Hexagonal KLiTe from first principles

KLiTe was modelled from KCuTe (P63/mmc) by replacing Cu by Li.

PBEsol: plane-wave DFT (VASP), gave the structure
PBEsol0: hybrid DFT (PySCF), at the PBEsol geometry
PET-OMAD-S: machine-learned potential, relaxed for itself

Computing times, on virtual CPUs of a shared Intel Xeon server
Method | k-points | One run
PBEsol (VASP) | 7×7×3 | not given
r2SCAN (GPAW) | 7×7×3 | 1.7 min on 2 CPUs
PBEsol0 (PySCF) | 4×4×2 | not given
PET-OMAD-S | n/a | under 1 s on 1 CPU
One run is the wall time to compute the 6-atom cell from scratch, at fixed geometry with those k-points, plus any analysis of its bands, orbitals and charges, which differs between methods.

Spin-orbit coupling is left out of the properties listed below, though the crystal holds Te. The thermal expansion is from quasi-harmonic theory to first order, for the perfect crystal. Against 85 measured crystals, PBEsol's mean coefficient was typically 8% off in insulators and 12% in metals, mostly too low, and one time in ten a quarter off or more. The phonons were computed in supercells, with k-meshes of their own. The learned potential's expansion is only a rough guide: typically 10% off PBEsol's, and at times a third or more.

Band gap (eV): PBEsol gives 2.37, PBEsol0 gives 3.49
Formation energy (eV/atom): PBEsol gives −1.021
Volume per atom (Å³): PBEsol gives 30.25, PET-OMAD-S gives 30.23
Mean linear thermal expansion coefficient at 300 K (10⁻⁶/K): PBEsol gives 24.4, PET-OMAD-S gives 40.6

In PBEsol the gap is direct; the valence edge is mainly Te p; the conduction edge is mainly Te s and K s.

A sample of this composition has been made, with a cell that fits P4/nmm (Hitzbleck et al., 1989).

At 0 K, PBEsol finds no imaginary vibration at the zone centre.

{"space_group": "P63/mmc (No. 194)", "abc_angstrom": [4.733, 4.733, 9.356], "angles": [90, 90, 120], "sites": [["K", "2a", 0, 0, 0], ["Li", "2d", 0.6667, 0.3333, 0.25], ["Te", "2c", 0.3333, 0.6667, 0.25]]}